Relaxed structures: In3Ga3PAs5

In In3Ga3PAs5, a fraction x of the In atoms was replaced by Al. Every composition used one cell of 12 atoms with 3 of these sites, and the atoms and the lattice relaxed.

In3Ga3PAs5 (R3), relaxed in HSE06 (VASP):
{"group": "R3", "cell": {"a": 7.143, "c": 20.482}, "sites": [["As", "3a", 0, 0, 0.3718], ["As", "3a", 0, 0, 0.7028], ["As", "9b", 0.0026, 0.3334, 0.8803], ["Ga", "9b", 0.0019, 0.326, 0.0004], ["In", "3a", 0, 0, 0.1633], ["In", "3a", 0, 0, 0.5007], ["In", "3a", 0, 0, 0.8311], ["P", "3a", 0, 0, 0.0373]]}

In3Ga3PAs5 (R3), relaxed in LDA (GPAW):
{"group": "R3", "cell": {"a": 7.062, "c": 20.247}, "sites": [["As", "3a", 0, 0, 0.2972], ["As", "3a", 0, 0, 0.6279], ["As", "9b", 0.0002, 0.3362, 0.4532], ["Ga", "9b", 0.0089, 0.3401, 0.666], ["In", "3a", 0, 0, 0.1692], ["In", "3a", 0, 0, 0.4993], ["In", "3a", 0, 0, 0.837], ["P", "3a", 0, 0, 0.9624]]}

In3Ga3PAs5 (R3), relaxed in rSCAN (GPAW):
{"group": "R3", "cell": {"a": 7.142, "c": 20.481}, "sites": [["As", "3a", 0, 0, 0.2971], ["As", "3a", 0, 0, 0.6282], ["As", "9b", 0.0002, 0.336, 0.4531], ["Ga", "9b", 0.0088, 0.3402, 0.6663], ["In", "3a", 0, 0, 0.1689], ["In", "3a", 0, 0, 0.4993], ["In", "3a", 0, 0, 0.8368], ["P", "3a", 0, 0, 0.9626]]}

AlIn2Ga3PAs5 (R3), relaxed in PBEsol (VASP):
{"group": "R3", "cell": {"a": 7.037, "c": 20.128}, "sites": [["Al", "3a", 0, 0, 0.8368], ["As", "3a", 0, 0, 0.3009], ["As", "3a", 0, 0, 0.626], ["As", "9b", 0.0068, 0.3187, 0.7881], ["Ga", "9b", 0.0137, 0.3403, 0.6661], ["In", "3a", 0, 0, 0.1714], ["In", "3a", 0, 0, 0.4959], ["P", "3a", 0, 0, 0.9577]]}

AlIn2Ga3PAs5 (R3), relaxed in r2SCAN (VASP):
{"group": "R3", "cell": {"a": 7.053, "c": 20.164}, "sites": [["Al", "3a", 0, 0, 0.8363], ["As", "3a", 0, 0, 0.3005], ["As", "3a", 0, 0, 0.6263], ["As", "9b", 0.0064, 0.3182, 0.7882], ["Ga", "9b", 0.0133, 0.34, 0.6662], ["In", "3a", 0, 0, 0.171], ["In", "3a", 0, 0, 0.4963], ["P", "3a", 0, 0, 0.9574]]}

AlIn2Ga3PAs5 (R3), relaxed in LDA (GPAW):
{"group": "R3", "cell": {"a": 6.983, "c": 19.968}, "sites": [["Al", "3a", 0, 0, 0.8367], ["As", "3a", 0, 0, 0.3002], ["As", "3a", 0, 0, 0.6258], ["As", "9b", 0.0063, 0.3191, 0.7884], ["Ga", "9b", 0.0125, 0.3395, 0.6662], ["In", "3a", 0, 0, 0.171], ["In", "3a", 0, 0, 0.4961], ["P", "3a", 0, 0, 0.9575]]}

AlIn2Ga3PAs5 (R3), relaxed in rSCAN (GPAW):
{"group": "R3", "cell": {"a": 7.056, "c": 20.173}, "sites": [["Al", "3a", 0, 0, 0.8363], ["As", "3a", 0, 0, 0.3001], ["As", "3a", 0, 0, 0.6262], ["As", "9b", 0.0061, 0.3183, 0.7884], ["Ga", "9b", 0.0125, 0.3394, 0.6663], ["In", "3a", 0, 0, 0.1707], ["In", "3a", 0, 0, 0.4964], ["P", "3a", 0, 0, 0.9573]]}

Al2InGa3PAs5 (R3), relaxed in PBEsol (VASP):
{"group": "R3", "cell": {"a": 6.956, "c": 19.875}, "sites": [["Al", "3a", 0, 0, 0.4966], ["Al", "3a", 0, 0, 0.8386], ["As", "3a", 0, 0, 0.2984], ["As", "3a", 0, 0, 0.6213], ["As", "9b", 0.0191, 0.3392, 0.4564], ["Ga", "9b", 0.0094, 0.3367, 0.6662], ["In", "3a", 0, 0, 0.1679], ["P", "3a", 0, 0, 0.9603]]}

Al2InGa3PAs5 (R3), relaxed in r2SCAN (VASP):
{"group": "R3", "cell": {"a": 6.965, "c": 19.896}, "sites": [["Al", "3a", 0, 0, 0.1618], ["Al", "3a", 0, 0, 0.503], ["As", "3a", 0, 0, 0.3785], ["As", "3a", 0, 0, 0.702], ["As", "9b", 0.0052, 0.3531, 0.8767], ["Ga", "9b", 0.003, 0.3418, 0.667], ["In", "3a", 0, 0, 0.8325], ["P", "3a", 0, 0, 0.04]]}

Al3Ga3PAs5 (R3), relaxed in PBEsol (VASP):
{"group": "R3", "cell": {"a": 6.881, "c": 19.63}, "sites": [["Al", "3a", 0, 0, 0.1678], ["Al", "3a", 0, 0, 0.4983], ["Al", "3a", 0, 0, 0.8363], ["As", "3a", 0, 0, 0.2929], ["As", "3a", 0, 0, 0.6239], ["As", "9b", 0.0003, 0.3359, 0.4582], ["Ga", "9b", 0.0095, 0.3408, 0.6663], ["P", "3a", 0, 0, 0.9584]]}

Al3Ga3PAs5 (R3), relaxed in r2SCAN (VASP):
{"group": "R3", "cell": {"a": 6.883, "c": 19.643}, "sites": [["Al", "3a", 0, 0, 0.164], ["Al", "3a", 0, 0, 0.5014], ["Al", "3a", 0, 0, 0.8325], ["As", "3a", 0, 0, 0.3762], ["As", "3a", 0, 0, 0.7075], ["As", "9b", 0.0022, 0.3335, 0.8749], ["Ga", "9b", 0.0018, 0.3262, 0.0003], ["P", "3a", 0, 0, 0.0418]]}
